Hf3ZrTe3S2Se3 (Cm)

Hf3ZrTe3S2Se3 was derived from Hf3ZrS5Se3 (Cm; itself made from HfS2 by substitution) by replacing 60% of the S by Te in an ordered pattern.

Our DFT code relaxed the cell in r2SCAN+D3(BJ), with our DFT code's soft PAW datasets, plane waves to 500 eV, Gaussian smearing of 0.1 eV. That geometry also served for optB86b-vdW (VASP). A copy was also relaxed with PBE+D3(BJ) (our DFT code).

Computing times, on virtual CPUs of a shared Intel Xeon (Granite Rapids) server
Method | k-points | One run
r2SCAN+D3(BJ) (our DFT code) | 8×5×8 | 2.9 min on 12 CPUs
r2SCAN+D3(BJ) (VASP) | 8×5×8 | not given
PBE+D3(BJ) (our DFT code) | 8×5×8 | 5.3 min on 4 CPUs
r2SCAN (our DFT code) | 8×5×8 | 6.3 min on 2 CPUs
One run is the wall time to compute the 12-atom cell from scratch, at fixed geometry with those k-points, plus any analysis of its bands, orbitals and charges, which differs between methods.

The density of states is a broadened average over interpolated bands, and can be 20% or more from the value at the Fermi level itself. The orbitals' densities at the program's own Fermi level add up to more than the r2SCAN+D3(BJ) density of states. Two such values in three are over 10% too low, and some by half. The formation energy's elemental references include the S8 molecule.

The crystal is monoclinic (Cm). Its primitive cell in extended XYZ format, in Å:
12
Lattice="0 -3.8069 0 -6.5687 0 0.2009 3.5894 1.9035 -13.0285" pbc="T T T"
S -1.905 0 -5.073
S -1.934 0 -11.4
Te -1.235 -1.903 -1.683
Te -5.223 -1.903 -4.459
Te -0.911 -1.903 -8.304
Se -4.46 0 -1.276
Se 1.409 -1.903 -11.318
Se -4.233 0 -7.87
Zr -3.047 -1.903 -6.362
Hf -3 -1.903 -12.702
Hf 0.202 0 -12.772
Hf 0.197 0 -6.474

Its r2SCAN+D3(BJ) energy of mixing from Hf3ZrS5Se3 and Hf3ZrTe5Se3 in the Cm structure is +5 meV/atom.

Property | r2SCAN+D3(BJ) | PBE+D3(BJ) | optB86b-vdW
Formation energy (eV/atom) | −1.419 | −1.221 | n/a
Volume per atom (Å³) | 26.92 | 25.55 | n/a
Density of states within 0.4 eV of E_F (states/eV per atom) | 0.09 | 0.19 | 0.15

It has no band gap in r2SCAN+D3(BJ), and the states at the Fermi level are mainly Te p, Hf d and Zr d.